Relaxed structures: NbWS3Se

In a sheet of NbWS3Se, one Se atom in 6 was replaced by Br, Sb or Bi. All runs used one cell of 36 atoms, in which the atoms and the in-plane lattice relaxed.

Br substituting for Se in a sheet of NbWS3Se, 1 in 6, relaxed in r2SCAN:
36
Lattice="9.9361 5.7371 0 -9.9361 5.7371 0 0 0 16.3008" pbc="T T F"
Br 0.828 10.947 6.428
Se -5.77 5.215 6.528
Se -2.481 5.21 6.535
Se 0.828 5.199 6.536
Se 4.137 5.21 6.535
Se 7.426 5.215 6.528
S -0.838 2.289 6.671
S 2.494 2.289 6.671
S -4.122 8.038 6.677
S -0.826 8.015 6.667
S 2.482 8.015 6.667
S 5.778 8.038 6.677
Nb -2.495 3.221 8.224
Nb 0.828 3.199 8.224
Nb 4.151 3.221 8.224
W -7.42 6.18 8.203
W -4.131 6.192 8.212
W -0.825 6.175 8.211
W 2.481 6.175 8.211
W 5.787 6.192 8.212
W 9.076 6.18 8.203
Nb 0.828 8.943 8.216
Nb -2.457 8.973 8.228
Nb 4.113 8.973 8.228
S 0.828 10.948 9.637
S -5.79 5.232 9.699
S -2.483 5.217 9.695
S 0.828 5.206 9.69
S 4.139 5.217 9.695
S 7.446 5.232 9.699
S -0.839 2.257 9.771
S 2.495 2.257 9.771
S -4.126 8.029 9.775
S -0.808 8.014 9.777
S 2.464 8.014 9.777
S 5.782 8.029 9.775

Br substituting for Se in a sheet of NbWS3Se, 1 in 6, relaxed in PBEsol:
36
Lattice="9.8031 5.6611 0 -9.8031 5.6611 0 0 0 16.3008" pbc="T T F"
Se -5.695 5.14 6.517
Se -2.448 5.138 6.524
Se 0.817 5.128 6.524
Se 4.082 5.138 6.524
Se 7.329 5.14 6.517
Br 0.817 10.8 6.45
S -0.826 2.263 6.663
S 2.46 2.263 6.663
S -4.07 7.93 6.668
S -0.819 7.911 6.659
S 2.452 7.911 6.659
S 5.704 7.93 6.668
Nb -2.461 3.183 8.223
Nb 0.817 3.164 8.223
Nb 4.095 3.183 8.223
W -7.324 6.097 8.204
W -4.078 6.105 8.212
W -0.812 6.09 8.211
W 2.446 6.09 8.211
W 5.712 6.105 8.212
W 8.958 6.097 8.204
Nb 0.817 8.829 8.213
Nb -2.432 8.857 8.226
Nb 4.066 8.857 8.226
S -2.449 5.146 9.705
S 0.817 5.137 9.702
S 4.083 5.146 9.705
S -5.716 5.158 9.71
S 7.35 5.158 9.71
S 0.817 10.802 9.658
S -0.826 2.233 9.775
S 2.46 2.233 9.775
S -4.074 7.921 9.78
S -0.8 7.911 9.779
S 2.434 7.911 9.779
S 5.708 7.921 9.78

Sb substituting for Se in a sheet of NbWS3Se, 1 in 6, relaxed in r2SCAN:
36
Lattice="9.9019 5.7144 0 -9.9019 5.7144 0 0 0 16.3008" pbc="T T F"
Sb -9.077 5.253 6.109
Se -5.787 5.189 6.536
Se -2.464 5.192 6.501
Se 0.825 5.168 6.537
Se 4.115 5.192 6.501
Se 7.437 5.189 6.536
S -0.804 2.246 6.683
S 2.455 2.246 6.683
S -4.1 8.003 6.675
S -0.794 8.027 6.681
S 2.445 8.027 6.681
S 5.75 8.003 6.675
Nb -2.476 3.219 8.206
Nb 0.825 3.164 8.239
Nb 4.127 3.219 8.206
W -4.102 6.141 8.2
W 5.752 6.141 8.2
W -0.844 6.16 8.197
W 2.494 6.16 8.197
Nb -2.437 8.961 8.236
Nb 4.087 8.961 8.236
W -7.491 6.093 8.252
W 9.141 6.094 8.252
Nb 0.825 8.975 8.289
S -5.755 5.215 9.713
S -2.466 5.193 9.698
S 0.825 5.191 9.668
S 4.116 5.193 9.698
S 7.406 5.215 9.713
S -0.85 2.252 9.785
S 2.5 2.252 9.785
S -4.112 7.991 9.753
S -0.81 7.974 9.807
S 2.461 7.974 9.807
S 5.763 7.991 9.753
S 0.825 10.901 9.792

Sb substituting for Se in a sheet of NbWS3Se, 1 in 6, relaxed in PBEsol:
36
Lattice="9.7595 5.6291 0 -9.7595 5.6291 0 0 0 16.3008" pbc="T T F"
Sb -8.946 5.184 6.089
Se -5.723 5.107 6.527
Se -2.435 5.109 6.484
Se 0.813 5.082 6.521
Se 4.061 5.109 6.484
Se 7.35 5.107 6.527
S -0.778 2.197 6.676
S 2.405 2.197 6.676
S -4.038 7.887 6.667
S -0.783 7.92 6.668
S 2.41 7.92 6.668
S 5.665 7.887 6.667
Nb 0.813 3.114 8.24
Nb -2.435 3.172 8.2
Nb 4.061 3.172 8.2
W -4.051 6.045 8.197
W 5.677 6.045 8.197
W -0.829 6.065 8.189
W 2.456 6.065 8.189
Nb -2.394 8.834 8.236
Nb 4.021 8.834 8.236
W -7.384 5.996 8.279
W 9.011 5.996 8.279
Nb 0.813 8.876 8.285
S -5.672 5.139 9.736
S -2.431 5.111 9.701
S 0.813 5.118 9.669
S 4.058 5.111 9.701
S 7.299 5.139 9.736
S -0.838 2.22 9.801
S 2.465 2.22 9.801
S -4.057 7.874 9.751
S -0.792 7.855 9.803
S 2.419 7.855 9.803
S 5.684 7.874 9.751
S 0.813 10.736 9.845

Bi substituting for Se in a sheet of NbWS3Se, 1 in 6, relaxed in r2SCAN:
36
Lattice="9.8861 5.7066 0 -9.8861 5.7066 0 0 0 16.3008" pbc="T T F"
Bi -9.062 5.279 5.98
Se -5.794 5.176 6.539
Se -2.463 5.185 6.497
Se 0.824 5.159 6.532
Se 4.11 5.185 6.497
Se 7.442 5.176 6.539
S -0.787 2.231 6.688
S 2.435 2.231 6.688
S -4.092 7.993 6.672
S -0.788 8.028 6.681
S 2.436 8.028 6.681
S 5.739 7.993 6.672
Nb -2.472 3.215 8.201
Nb 0.824 3.161 8.246
Nb 4.12 3.215 8.201
W -4.099 6.134 8.198
W -0.838 6.15 8.193
W 2.486 6.15 8.193
W 5.747 6.134 8.198
Nb -2.429 8.951 8.24
Nb 4.077 8.951 8.24
W -7.487 6.081 8.28
W 9.135 6.081 8.28
Nb 0.824 8.966 8.305
S -5.746 5.208 9.724
S -2.464 5.186 9.692
S 0.824 5.189 9.67
S 4.111 5.186 9.692
S 7.394 5.208 9.724
S -0.853 2.246 9.793
S 2.5 2.246 9.793
S -4.109 7.98 9.751
S -0.809 7.958 9.813
S 2.456 7.958 9.813
S 5.756 7.98 9.751
S 0.824 10.878 9.823

Bi substituting for Se in a sheet of NbWS3Se, 1 in 6, relaxed in PBEsol:
36
Lattice="9.7415 5.6244 0 -9.7415 5.6244 0 0 0 16.3008" pbc="T T F"
Bi -8.93 5.208 5.967
Se -5.729 5.093 6.526
Se -2.434 5.104 6.483
Se 0.812 5.079 6.517
Se 4.058 5.104 6.483
Se 7.352 5.093 6.526
S -0.763 2.189 6.68
S 2.387 2.189 6.68
S -4.034 7.879 6.663
S -0.78 7.92 6.67
S 2.404 7.92 6.67
S 5.657 7.879 6.663
Nb 0.812 3.12 8.245
Nb -2.43 3.167 8.197
Nb 4.054 3.167 8.197
W -4.051 6.043 8.195
W 5.674 6.043 8.195
W -0.824 6.058 8.187
W 2.448 6.058 8.187
Nb -2.392 8.825 8.239
Nb 4.015 8.825 8.239
W -7.373 5.994 8.301
W 8.996 5.994 8.301
Nb 0.812 8.866 8.297
S -5.663 5.131 9.746
S -2.431 5.108 9.697
S 0.812 5.119 9.676
S 4.055 5.108 9.697
S 7.286 5.131 9.746
S -0.837 2.219 9.81
S 2.461 2.219 9.81
S -0.792 7.845 9.808
S 2.416 7.845 9.808
S -4.055 7.865 9.754
S 5.679 7.865 9.754
S 0.812 10.722 9.862
